Computed properties of TiCoGe (P63mc)

This crystal was built from TiCoGe (P-62m) by relaxing it anew from a structure of space group P63mc.

How was it computed?
Structure relaxed by PBEsol in our DFT code. Relaxed separately: the hybrid HSE06 (our DFT code), the machine-learned potential MACE-MPA-0 and r2SCAN (our DFT code).

Computing times, on virtual CPUs of a shared AMD EPYC server
Method | k-points | One run
PBEsol (our DFT code) | 11×11×6 | 33 s on 1 CPU
r2SCAN (our DFT code) | 11×11×6 | 31 s on 1 CPU
TM (VASP) | 11×11×6 | not given
HSE06 (our DFT code) | 10×10×6 | 64 s on 6 CPUs
MACE-MPA-0 | n/a | under 1 s on 1 CPU
One run is the wall time to compute the 6-atom cell from scratch, at fixed geometry with those k-points, plus any analysis of its bands, orbitals and charges, which differs between methods.

The properties listed below are for a state with no moment on Co. HSE06 tends to make a metal's bands too wide and its moments too large, so a GGA is often nearer to measurement. The density of states is a broadened average over interpolated bands, and can be 20% or more from the value at the Fermi level itself.

Where are the atoms?
The crystal is hexagonal (P63mc). Its primitive cell in extended XYZ format, in Å:
6
Lattice="3.9673 0 0 -1.9837 3.4358 0 0 0 5.9613" pbc="T T T"
Ti 0 0 5.96
Ti 0 0 2.979
Co 0 2.291 1.014
Co 1.984 1.145 3.995
Ge 0 2.291 4.541
Ge 1.984 1.145 1.56

What is known of its stability?
At 0 K, PBEsol finds no imaginary vibration at the zone centre. In PBEsol another structure, of space group P-62m, lies 36 meV/atom lower.

What does the calculation predict?
Property | PBEsol | HSE06 | MACE-MPA-0 | r2SCAN
Formation energy (eV/atom) | −0.638 | −0.399 | −0.609 | −0.522
Volume per atom (Å³) | 13.54 | 13.62 | 14.12 | 13.82
Bulk modulus (GPa) | 167 | 176 | 161 | 165
Density of states at E_F (states/eV per atom) | 1.01 | 0.60 | n/a | 0.88
Shear modulus (GPa) | 66 | 72 | 63 | 72
Debye temperature from elasticity (K) | 420 | 438 | 413 | 440
Highest phonon at Γ (cm⁻¹) | 285 | 287 | 278 | 280

It has no band gap in PBEsol, and the states at the Fermi level are mainly Co d and Ti d. It has none in HSE06 either.